Crystal record: Ba3ZrSn2O9 (Cmmm)

Ba3ZrSn2O9 was modelled from Ba3ZrTi2O9 (Pm; itself made from BaTiO3 by substitution) by replacing Ti by Sn.

Method
PBE: plane-wave DFT (VASP), gave the structure
MACE-MPA-0+D3(BJ): machine-learned potential, relaxed for itself
r2SCAN: meta-GGA DFT (VASP), at the PBE geometry

Computing times, on virtual CPUs of a shared server
Method | k-points | One run
PBE (VASP) | 5×7×5 | 3.3 min on 4 CPUs
r2SCAN (VASP) | 5×7×5 | 3.5 min on 12 CPUs
MACE-MPA-0+D3(BJ) | n/a | under 1 s on 1 CPU
One run is the wall time to compute the 15-atom cell from scratch, at fixed geometry with those k-points, plus any analysis of its bands, orbitals and charges, which differs between methods.

Structure
The crystal is orthorhombic (Cmmm). Its primitive cell in extended XYZ format, in Å:
15
Lattice="0 0 -5.9339 4.2185 0 0 0 -8.9004 2.9669" pbc="T T T"
O 2.109 -8.686 -2.753
O 0 -1.265 -4.244
O 0 -7.203 -1.27
O 2.109 -2.753 -2.753
O 0 -4.242 -1.263
O 0 -1.265 -1.263
O 2.109 -5.721 0.214
O 0 -7.203 1.697
O 0 -4.242 -4.244
Sn 0 -8.692 -2.753
Sn 0 -5.715 0.214
Zr 0 -2.753 -2.753
Ba 2.109 -8.656 0.214
Ba 2.109 -2.753 0.214
Ba 2.109 -5.751 -2.753

Zr has 6 O at 2.11 Å; Sn has 6 O at 2.09 to 2.11 Å.

Stability
At 0 K, MACE-MPA-0+D3(BJ) finds no imaginary vibration in a supercell of 60 atoms.

Properties
Band gap (eV): PBE gives 1.82, r2SCAN gives 2.48
Formation energy (eV/atom): PBE gives −2.560, MACE-MPA-0+D3(BJ) gives −2.802
Volume per atom (Å³): PBE gives 14.85, MACE-MPA-0+D3(BJ) gives 14.65
Bulk modulus (GPa): MACE-MPA-0+D3(BJ) gives 143
Harmonic-mean electron mass (m_e): PBE gives 0.289

In PBE the gap is indirect; the valence edge is mainly O p.